Relaxed structures: HfCo4Ge6

In HfCo4Ge6, one Ge atom in 18 (site 1 of 2) was replaced by Zn or Sb. All runs used one cell of 33 atoms, in which the atoms and the lattice relaxed.

HfCo4Ge6 (I-42m), relaxed in HSE06:
{"group": "I-42m", "cell": {"a": 6.102, "c": 8.518}, "sites": [["Co", "8i", 0.187, 0.187, 0.4242], ["Ge", "4c", 0, 0.5, 0], ["Ge", "8i", 0.1616, 0.1616, 0.7057], ["Hf", "2a", 0, 0, 0]]}

Zn substituting for Ge (site 1 of 2) in HfCo4Ge6 (I-42m), 1 in 18, relaxed in r2SCAN:
{"group": "I222", "cell": {"a": 6.129, "b": 6.162, "c": 25.426}, "sites": [["Co", "8k", 0.1804, 0.1799, 0.8581], ["Co", "8k", 0.1822, 0.171, 0.5278], ["Co", "8k", 0.1926, 0.1932, 0.191], ["Ge", "2d", 0, 0.5, 0], ["Ge", "4j", 0, 0.5, 0.1671], ["Ge", "4j", 0, 0.5, 0.3318], ["Ge", "8k", 0.1498, 0.1498, 0.7626], ["Ge", "8k", 0.1668, 0.1654, 0.0975], ["Ge", "8k", 0.1712, 0.1905, 0.4348], ["Hf", "2a", 0, 0, 0], ["Hf", "4i", 0, 0, 0.3413], ["Zn", "2b", 0, 0.5, 0.5]]}

Zn substituting for Ge (site 1 of 2) in HfCo4Ge6 (I-42m), 1 in 18, relaxed in PBEsol:
{"group": "I222", "cell": {"a": 6.098, "b": 6.13, "c": 25.41}, "sites": [["Co", "8k", 0.1802, 0.1798, 0.858], ["Co", "8k", 0.1814, 0.1708, 0.5274], ["Co", "8k", 0.1892, 0.1898, 0.191], ["Ge", "2d", 0, 0.5, 0], ["Ge", "4j", 0, 0.5, 0.1669], ["Ge", "4j", 0, 0.5, 0.332], ["Ge", "8k", 0.1544, 0.1543, 0.7627], ["Ge", "8k", 0.1675, 0.1662, 0.0973], ["Ge", "8k", 0.1708, 0.1901, 0.4342], ["Hf", "2a", 0, 0, 0], ["Hf", "4i", 0, 0, 0.3402], ["Zn", "2b", 0, 0.5, 0.5]]}

Zn substituting for Ge (site 1 of 2) in HfCo4Ge6 (I-42m), 1 in 18, relaxed in HSE06:
{"group": "I222", "cell": {"a": 6.096, "b": 6.133, "c": 25.377}, "sites": [["Co", "8k", 0.183, 0.1827, 0.8581], ["Co", "8k", 0.1834, 0.1712, 0.5279], ["Co", "8k", 0.1903, 0.1907, 0.191], ["Ge", "2d", 0, 0.5, 0], ["Ge", "4j", 0, 0.5, 0.1669], ["Ge", "4j", 0, 0.5, 0.3321], ["Ge", "8k", 0.1535, 0.1534, 0.763], ["Ge", "8k", 0.1654, 0.1637, 0.0977], ["Ge", "8k", 0.1709, 0.1879, 0.4349], ["Hf", "2a", 0, 0, 0], ["Hf", "4i", 0, 0, 0.3402], ["Zn", "2b", 0, 0.5, 0.5]]}

Sb substituting for Ge (site 1 of 2) in HfCo4Ge6 (I-42m), 1 in 18, relaxed in r2SCAN:
{"group": "I222", "cell": {"a": 6.181, "b": 6.205, "c": 25.6}, "sites": [["Co", "8k", 0.187, 0.1873, 0.1919], ["Co", "8k", 0.19, 0.1889, 0.8577], ["Co", "8k", 0.1935, 0.1815, 0.5266], ["Ge", "2d", 0, 0.5, 0], ["Ge", "4j", 0, 0.5, 0.1675], ["Ge", "4j", 0, 0.5, 0.3334], ["Ge", "8k", 0.1534, 0.1596, 0.0985], ["Ge", "8k", 0.1605, 0.1512, 0.4297], ["Ge", "8k", 0.1611, 0.1604, 0.7648], ["Hf", "2a", 0, 0, 0], ["Hf", "4i", 0, 0, 0.3314], ["Sb", "2b", 0, 0.5, 0.5]]}

Sb substituting for Ge (site 1 of 2) in HfCo4Ge6 (I-42m), 1 in 18, relaxed in PBEsol:
{"group": "I222", "cell": {"a": 6.144, "b": 6.176, "c": 25.55}, "sites": [["Co", "8k", 0.1853, 0.1855, 0.1918], ["Co", "8k", 0.1872, 0.1862, 0.8577], ["Co", "8k", 0.1901, 0.1788, 0.5264], ["Ge", "2d", 0, 0.5, 0], ["Ge", "4j", 0, 0.5, 0.1676], ["Ge", "4j", 0, 0.5, 0.3333], ["Ge", "8k", 0.1574, 0.1628, 0.0982], ["Ge", "8k", 0.1634, 0.1623, 0.7645], ["Ge", "8k", 0.1644, 0.1548, 0.4295], ["Hf", "2a", 0, 0, 0], ["Hf", "4i", 0, 0, 0.3317], ["Sb", "2b", 0, 0.5, 0.5]]}

Sb substituting for Ge (site 1 of 2) in HfCo4Ge6 (I-42m), 1 in 18, relaxed in HSE06:
{"group": "I222", "cell": {"a": 6.126, "b": 6.16, "c": 25.628}, "sites": [["Co", "8k", 0.1863, 0.1869, 0.1923], ["Co", "8k", 0.1884, 0.1874, 0.8579], ["Co", "8k", 0.1911, 0.1807, 0.5281], ["Ge", "2d", 0, 0.5, 0], ["Ge", "4j", 0, 0.5, 0.1678], ["Ge", "4j", 0, 0.5, 0.3332], ["Ge", "8k", 0.1565, 0.1621, 0.0992], ["Ge", "8k", 0.1623, 0.1612, 0.7648], ["Ge", "8k", 0.1659, 0.1559, 0.4304], ["Hf", "2a", 0, 0, 0], ["Hf", "4i", 0, 0, 0.3322], ["Sb", "2b", 0, 0.5, 0.5]]}
